Relaxed structures: GaAlP2

A uniaxial stress strained GaAlP2 along [100]. Positive strain is tensile. Indices refer to the conventional cell of the ordered crystal (P-4m2). On the cubic axes of the simpler crystal in which Al and Ga aren't told apart, [100] is of the type <110>. The atoms and the rest of the lattice relaxed, so that the only stress is the imposed one.

GaAlP2 (P-4m2), -0.8% uniaxial strain along [100], relaxed in PBE (VASP):
{"group": "Pmm2", "cell": {"a": 3.864, "b": 3.896, "c": 5.52}, "sites": [["Al", "1d", 0.5, 0.5, 0.5006], ["Ga", "1a", 0, 0, 0.0005], ["P", "1b", 0, 0.5, 0.2506], ["P", "1c", 0.5, 0, 0.7483]]}

GaAlP2 (P-4m2), +0.8% uniaxial strain along [100], relaxed in PBE (VASP):
{"group": "Pmm2", "cell": {"a": 3.895, "b": 3.926, "c": 5.481}, "sites": [["Al", "1d", 0.5, 0.5, 0.5006], ["Ga", "1a", 0, 0, 0.0005], ["P", "1b", 0, 0.5, 0.2508], ["P", "1c", 0.5, 0, 0.7481]]}

GaAlP2 (P-4m2), +1.6% uniaxial strain along [100], relaxed in PBE (VASP):
{"group": "Pmm2", "cell": {"a": 3.894, "b": 3.958, "c": 5.461}, "sites": [["Al", "1d", 0.5, 0.5, 0.5011], ["Ga", "1a", 0, 0, 0.001], ["P", "1b", 0, 0.5, 0.2504], ["P", "1c", 0.5, 0, 0.7474]]}

GaAlP2 (P-4m2), +1.6% uniaxial strain along [100], other dimensions held, relaxed in PBE (VASP):
{"group": "Pmm2", "cell": {"a": 3.895, "b": 3.958, "c": 5.5}, "sites": [["Al", "1d", 0.5, 0.5, 0.5011], ["Ga", "1a", 0, 0, 0.001], ["P", "1b", 0, 0.5, 0.2504], ["P", "1c", 0.5, 0, 0.7475]]}
